Relaxed structures: ZrS2

A uniaxial stress strained a sheet of ZrS2 along a shortest lattice vector. Positive strain is tensile. The atoms and the rest of the lattice relaxed, so that the only stress is the imposed one.

A sheet of ZrS2, -1.5% uniaxial strain along a shortest lattice vector, relaxed in LDA (GPAW):
3
Lattice="3.5442 0 0 -1.7721 3.1249 0 0 0 15.9226" pbc="T T F"
S 1.772 1.051 6.511
Zr 0 0 7.961
S 0 2.074 9.412

A sheet of ZrS2, -0.75% uniaxial strain along a shortest lattice vector, relaxed in LDA (GPAW):
3
Lattice="3.5712 0 0 -1.7856 3.1205 0 0 0 15.9226" pbc="T T F"
S 1.786 1.045 6.516
Zr 0 0 7.961
S 0 2.076 9.407

A sheet of ZrS2, +0.75% uniaxial strain along a shortest lattice vector, relaxed in LDA (GPAW):
3
Lattice="3.6252 0 0 -1.8126 3.1116 0 0 0 15.9226" pbc="T T F"
S 1.813 1.033 6.526
Zr 0 0 7.961
S 0 2.079 9.396

A sheet of ZrS2, +1.5% uniaxial strain along a shortest lattice vector, relaxed in LDA (GPAW):
3
Lattice="3.6522 0 0 -1.8261 3.1071 0 0 0 15.9226" pbc="T T F"
S 1.826 1.027 6.532
Zr 0 0 7.961
S 0 2.081 9.391

A sheet of ZrS2, +1.5% uniaxial strain along a shortest lattice vector, other dimensions held, relaxed in LDA (GPAW):
3
Lattice="3.6522 0 0 -1.8261 3.1161 0 0 0 15.9226" pbc="T T F"
S 1.826 1.031 6.534
Zr 0 0 7.961
S 0 2.085 9.388
